Relaxed structures: Bi4Te3

In Bi4Te3, one Te atom in 12 (6-fold site) was replaced by S, Br or I. All runs used one cell of 28 atoms, in which the atoms and the lattice relaxed.

Bi4Te3 (R-3m), relaxed in r2SCAN+SOC:
{"group": "R-3m", "cell": {"a": 4.508, "c": 43.007}, "sites": [["Bi", "6c", 0, 0, 0.1476], ["Bi", "6c", 0, 0, 0.2866], ["Te", "3a", 0, 0, 0], ["Te", "6c", 0, 0, 0.4196]]}

S substituting for Te (6-fold site) in Bi4Te3 (R-3m), 1 in 12, relaxed in r2SCAN:
{"group": "R-3m", "cell": {"a": 8.878, "c": 43.632}, "sites": [["Bi", "6c", 0, 0, 0.1484], ["Bi", "6c", 0, 0, 0.2866], ["Bi", "18h", 0.0015, 0.5007, 0.1476], ["Bi", "18h", 0.0106, 0.5053, 0.7105], ["S", "3a", 0, 0, 0], ["Te", "6c", 0, 0, 0.4138], ["Te", "9e", 0, 0.5, 0], ["Te", "18h", 0.0027, 0.5014, 0.582]]}

S substituting for Te (6-fold site) in Bi4Te3 (R-3m), 1 in 12, relaxed in PBEsol:
{"group": "R-3m", "cell": {"a": 8.822, "c": 41.314}, "sites": [["Bi", "6c", 0, 0, 0.1475], ["Bi", "6c", 0, 0, 0.2851], ["Bi", "18h", 0.0028, 0.5014, 0.1461], ["Bi", "18h", 0.0119, 0.5059, 0.7119], ["S", "3a", 0, 0, 0], ["Te", "6c", 0, 0, 0.4175], ["Te", "9e", 0, 0.5, 0], ["Te", "18h", 0.003, 0.5015, 0.578]]}

S substituting for Te (6-fold site) in Bi4Te3 (R-3m), 1 in 12, relaxed in r2SCAN+SOC:
{"group": "R-3m", "cell": {"a": 8.948, "c": 42.978}, "sites": [["Bi", "6c", 0, 0, 0.1482], ["Bi", "6c", 0, 0, 0.286], ["Bi", "18h", 0.0023, 0.5012, 0.147], ["Bi", "18h", 0.0105, 0.5053, 0.7109], ["S", "3a", 0, 0, 0], ["Te", "6c", 0, 0, 0.4152], ["Te", "9e", 0, 0.5, 0], ["Te", "18h", 0.0031, 0.5015, 0.5807]]}

Br substituting for Te (6-fold site) in Bi4Te3 (R-3m), 1 in 12, relaxed in r2SCAN:
{"group": "R-3m", "cell": {"a": 8.981, "c": 43.228}, "sites": [["Bi", "6c", 0, 0, 0.1477], ["Bi", "6c", 0, 0, 0.2872], ["Bi", "18h", 0.0011, 0.5006, 0.852], ["Bi", "18h", 0.0037, 0.5018, 0.286], ["Br", "3a", 0, 0, 0], ["Te", "6c", 0, 0, 0.4183], ["Te", "9e", 0, 0.5, 0], ["Te", "18h", 0.0006, 0.5003, 0.4187]]}

Br substituting for Te (6-fold site) in Bi4Te3 (R-3m), 1 in 12, relaxed in PBEsol:
{"group": "R-3m", "cell": {"a": 8.916, "c": 41.199}, "sites": [["Bi", "6c", 0, 0, 0.1462], ["Bi", "6c", 0, 0, 0.286], ["Bi", "18h", 0.0018, 0.5009, 0.8531], ["Bi", "18h", 0.003, 0.5015, 0.285], ["Br", "3a", 0, 0, 0], ["Te", "6c", 0, 0, 0.4216], ["Te", "9e", 0, 0.5, 0], ["Te", "18h", 0.0011, 0.5005, 0.4219]]}

Br substituting for Te (6-fold site) in Bi4Te3 (R-3m), 1 in 12, relaxed in r2SCAN+SOC:
{"group": "R-3m", "cell": {"a": 9.046, "c": 42.841}, "sites": [["Bi", "6c", 0, 0, 0.1471], ["Bi", "6c", 0, 0, 0.2869], ["Bi", "18h", 0.0014, 0.5007, 0.8522], ["Bi", "18h", 0.0045, 0.5022, 0.2857], ["Br", "3a", 0, 0, 0], ["Te", "6c", 0, 0, 0.4194], ["Te", "9e", 0, 0.5, 0], ["Te", "18h", 0.0004, 0.5002, 0.4197]]}

I substituting for Te (6-fold site) in Bi4Te3 (R-3m), 1 in 12, relaxed in r2SCAN:
{"group": "R-3m", "cell": {"a": 9.012, "c": 43.259}, "sites": [["Bi", "6c", 0, 0, 0.1473], ["Bi", "6c", 0, 0, 0.2874], ["Bi", "18h", 0.0021, 0.501, 0.8518], ["Bi", "18h", 0.0095, 0.5047, 0.2846], ["I", "3a", 0, 0, 0], ["Te", "6c", 0, 0, 0.4207], ["Te", "9e", 0, 0.5, 0], ["Te", "18h", 0.0018, 0.5009, 0.4188]]}

I substituting for Te (6-fold site) in Bi4Te3 (R-3m), 1 in 12, relaxed in PBEsol:
{"group": "R-3m", "cell": {"a": 8.946, "c": 41.245}, "sites": [["Bi", "6c", 0, 0, 0.1456], ["Bi", "6c", 0, 0, 0.2863], ["Bi", "18h", 0.0032, 0.5016, 0.8528], ["Bi", "18h", 0.0092, 0.5046, 0.2836], ["I", "3a", 0, 0, 0], ["Te", "6c", 0, 0, 0.424], ["Te", "9e", 0, 0.5, 0], ["Te", "18h", 0.002, 0.501, 0.422]]}

I substituting for Te (6-fold site) in Bi4Te3 (R-3m), 1 in 12, relaxed in r2SCAN+SOC:
{"group": "R-3m", "cell": {"a": 9.072, "c": 42.968}, "sites": [["Bi", "6c", 0, 0, 0.1466], ["Bi", "6c", 0, 0, 0.2875], ["Bi", "18h", 0.003, 0.5015, 0.8518], ["Bi", "18h", 0.0099, 0.505, 0.2843], ["I", "3a", 0, 0, 0], ["Te", "6c", 0, 0, 0.4219], ["Te", "9e", 0, 0.5, 0], ["Te", "18h", 0.0021, 0.5011, 0.4198]]}
